Relaxed structures: CoPtNi2Al4

Films of CoPtNi2Al4 with (110) faces were cut to different thicknesses. Each has the bulk's composition, and bare surfaces. The in-plane lattice was held at the bulk's, and all atoms relaxed.

CoPtNi2Al4 (P4mm), spin-polarized, relaxed in r2SCAN:
{"group": "P4mm", "cell": {"a": 2.893, "c": 11.793}, "sites": [["Al", "1a", 0, 0, 0.1413], ["Al", "1a", 0, 0, 0.3804], ["Al", "1a", 0, 0, 0.6227], ["Al", "1a", 0, 0, 0.8552], ["Co", "1b", 0.5, 0.5, 0.7404], ["Ni", "1b", 0.5, 0.5, 0.261], ["Ni", "1b", 0.5, 0.5, 0.5013], ["Pt", "1b", 0.5, 0.5, 0.9977]]}

The (110) surface of CoPtNi2Al4 (P4mm), 4.1 Å film, spin-polarized, relaxed in r2SCAN:
16
Lattice="11.794 0 0 0 4.0911 0 0 0 15.0316" pbc="T T F"
Pt 11.681 0 6.423
Al 1.372 2.046 6.447
Al 7.407 2.046 6.428
Al 10.19 2.046 6.391
Al 4.608 2.046 6.508
Co 2.971 0 6.645
Ni 6.039 0 6.574
Ni 8.805 0 6.582
Co 2.971 2.046 8.387
Ni 8.805 2.046 8.45
Al 4.608 0 8.524
Ni 6.039 2.046 8.458
Al 1.372 0 8.585
Al 7.407 0 8.604
Al 10.19 0 8.64
Pt 11.681 2.046 8.608

The (110) surface of CoPtNi2Al4 (P4mm), 4.1 Å film, spin-polarized, relaxed in PBEsol:
16
Lattice="11.8286 0 0 0 4.0735 0 0 0 15.0316" pbc="T T F"
Al 1.549 2.037 6.42
Al 10.281 2.037 6.406
Pt 11.814 0 6.459
Al 4.449 2.037 6.475
Al 7.378 2.037 6.465
Co 2.977 0 6.618
Ni 5.928 0 6.603
Ni 8.851 0 6.619
Co 2.977 2.037 8.414
Ni 5.928 2.037 8.429
Ni 8.851 2.037 8.412
Al 1.549 0 8.612
Al 4.449 0 8.556
Al 7.378 0 8.567
Al 10.281 0 8.626
Pt 11.814 2.037 8.573

The (110) surface of CoPtNi2Al4 (P4mm), 6.1 Å film, spin-polarized, relaxed in r2SCAN:
24
Lattice="11.794 0 0 0 4.0911 0 0 0 17.0633" pbc="T T F"
Al 10.209 2.046 6.313
Al 1.571 2.046 6.381
Al 7.357 2.046 6.448
Co 3 0 6.539
Pt 11.759 0 6.48
Al 4.447 2.046 6.494
Ni 8.796 0 6.611
Ni 5.924 0 6.651
Al 1.607 0 8.532
Al 4.391 0 8.532
Al 7.369 0 8.532
Al 10.229 0 8.532
Co 2.961 2.046 8.532
Ni 5.914 2.046 8.532
Ni 8.835 2.046 8.532
Pt 11.786 2.046 8.532
Ni 5.924 0 10.412
Co 3 0 10.525
Ni 8.796 0 10.453
Pt 11.759 0 10.583
Al 4.447 2.046 10.569
Al 7.357 2.046 10.615
Al 1.571 2.046 10.682
Al 10.209 2.046 10.751

The (110) surface of CoPtNi2Al4 (P4mm), 6.1 Å film, spin-polarized, relaxed in PBEsol:
24
Lattice="11.8286 0 0 0 4.0735 0 0 0 17.0633" pbc="T T F"
Al 1.615 2.037 6.341
Al 10.272 2.037 6.34
Pt 0.019 0 6.493
Al 4.414 2.037 6.464
Al 7.359 2.037 6.499
Co 3.002 0 6.593
Ni 8.833 0 6.642
Ni 5.88 0 6.665
Al 1.621 0 8.532
Al 4.384 0 8.532
Al 7.366 0 8.532
Al 10.288 0 8.532
Pt 0.036 2.037 8.532
Co 2.968 2.037 8.532
Ni 5.858 2.037 8.532
Ni 8.89 2.037 8.532
Ni 5.88 0 10.398
Ni 8.833 0 10.421
Co 3.002 0 10.47
Pt 0.019 0 10.571
Al 4.414 2.037 10.599
Al 7.359 2.037 10.564
Al 1.615 2.037 10.722
Al 10.272 2.037 10.723

The (110) surface of CoPtNi2Al4 (P4mm), 8.1 Å film, spin-polarized, relaxed in r2SCAN:
32
Lattice="11.794 0 0 0 4.0911 0 0 0 19.0949" pbc="T T F"
Al 10.211 2.046 6.342
Al 1.586 2.046 6.357
Co 3.03 0 6.511
Pt 11.776 0 6.486
Al 4.459 2.046 6.491
Al 7.331 2.046 6.503
Ni 8.772 0 6.618
Ni 5.899 0 6.655
Al 1.653 0 8.462
Al 4.387 0 8.522
Al 7.334 0 8.544
Al 10.217 0 8.484
Pt 0.05 2.046 8.563
Co 2.984 2.046 8.554
Ni 5.844 2.046 8.59
Ni 8.818 2.046 8.575
Pt 0.05 0 10.532
Co 2.984 0 10.541
Ni 5.844 0 10.505
Ni 8.818 0 10.52
Al 1.653 2.046 10.633
Al 4.387 2.046 10.572
Al 7.334 2.046 10.551
Al 10.217 2.046 10.611
Ni 5.899 2.046 12.44
Ni 8.772 2.046 12.477
Al 4.459 0 12.604
Al 7.331 0 12.592
Co 3.03 2.046 12.584
Pt 11.776 2.046 12.609
Al 1.586 0 12.737
Al 10.211 0 12.753

The (110) surface of CoPtNi2Al4 (P4mm), 8.1 Å film, spin-polarized, relaxed in PBEsol:
32
Lattice="11.8286 0 0 0 4.0735 0 0 0 19.0949" pbc="T T F"
Al 1.636 2.037 6.312
Al 10.262 2.037 6.361
Pt 0.036 0 6.504
Al 4.426 2.037 6.457
Al 7.34 2.037 6.513
Co 3.033 0 6.577
Ni 8.795 0 6.632
Ni 5.872 0 6.663
Al 1.662 0 8.482
Al 4.394 0 8.534
Al 7.347 0 8.545
Al 10.253 0 8.485
Pt 0.052 2.037 8.56
Co 2.997 2.037 8.558
Ni 5.851 2.037 8.584
Ni 8.843 2.037 8.578
Pt 0.052 0 10.535
Co 2.997 0 10.537
Ni 5.851 0 10.511
Ni 8.843 0 10.517
Al 7.347 2.037 10.55
Al 1.662 2.037 10.613
Al 4.394 2.037 10.56
Al 10.253 2.037 10.61
Ni 5.872 2.037 12.432
Co 3.033 2.037 12.518
Ni 8.795 2.037 12.463
Al 4.426 0 12.638
Al 7.34 0 12.582
Pt 0.036 2.037 12.591
Al 10.262 0 12.733
Al 1.636 0 12.783

The (110) surface of CoPtNi2Al4 (P4mm), 10.2 Å film, spin-polarized, relaxed in r2SCAN:
40
Lattice="11.794 0 0 0 4.0911 0 0 0 21.1265" pbc="T T F"
Al 10.202 2.046 6.325
Al 1.58 2.046 6.363
Al 7.332 2.046 6.443
Co 3.041 0 6.477
Pt 11.748 0 6.499
Al 4.477 2.046 6.466
Ni 5.934 0 6.607
Ni 8.757 0 6.586
Al 1.664 0 8.447
Al 4.421 0 8.503
Al 7.322 0 8.538
Al 10.182 0 8.491
Co 3.017 2.046 8.519
Ni 8.769 2.046 8.542
Pt 0.024 2.046 8.583
Ni 5.884 2.046 8.565
Pt 0.048 0 10.563
Co 3.028 0 10.563
Ni 5.857 0 10.563
Ni 8.752 0 10.563
Al 1.708 2.046 10.563
Al 4.421 2.046 10.563
Al 7.313 2.046 10.563
Al 10.144 2.046 10.563
Pt 0.024 2.046 12.544
Al 4.421 0 12.624
Al 7.322 0 12.589
Al 10.182 0 12.636
Co 3.017 2.046 12.608
Ni 5.884 2.046 12.561
Ni 8.769 2.046 12.584
Al 1.664 0 12.68
Ni 5.934 0 14.519
Ni 8.757 0 14.54
Co 3.041 0 14.65
Pt 11.748 0 14.628
Al 4.477 2.046 14.661
Al 7.332 2.046 14.684
Al 1.58 2.046 14.763
Al 10.202 2.046 14.802

The (110) surface of CoPtNi2Al4 (P4mm), 10.2 Å film, spin-polarized, relaxed in PBEsol:
40
Lattice="11.8286 0 0 0 4.0735 0 0 0 21.1265" pbc="T T F"
Al 1.638 2.037 6.335
Al 4.439 2.037 6.443
Al 10.251 2.037 6.365
Pt 0.035 0 6.532
Al 7.337 2.037 6.471
Co 3.048 0 6.593
Ni 5.875 0 6.628
Ni 8.782 0 6.604
Al 1.673 0 8.491
Al 4.435 0 8.533
Al 7.337 0 8.528
Al 10.213 0 8.486
Ni 8.79 2.037 8.547
Pt 0.037 2.037 8.592
Co 3.035 2.037 8.567
Ni 5.876 2.037 8.564
Pt 0.035 0 10.563
Co 3.05 0 10.563
Ni 5.888 0 10.563
Ni 8.764 0 10.563
Al 1.703 2.037 10.563
Al 4.447 2.037 10.563
Al 7.334 2.037 10.563
Al 10.174 2.037 10.563
Pt 0.037 2.037 12.535
Al 1.673 0 12.636
Al 4.435 0 12.594
Al 7.337 0 12.598
Al 10.213 0 12.64
Co 3.035 2.037 12.559
Ni 5.876 2.037 12.562
Ni 8.79 2.037 12.58
Co 3.048 0 14.534
Ni 5.875 0 14.499
Ni 8.782 0 14.523
Pt 0.035 0 14.595
Al 4.439 2.037 14.684
Al 7.337 2.037 14.655
Al 1.638 2.037 14.792
Al 10.251 2.037 14.762
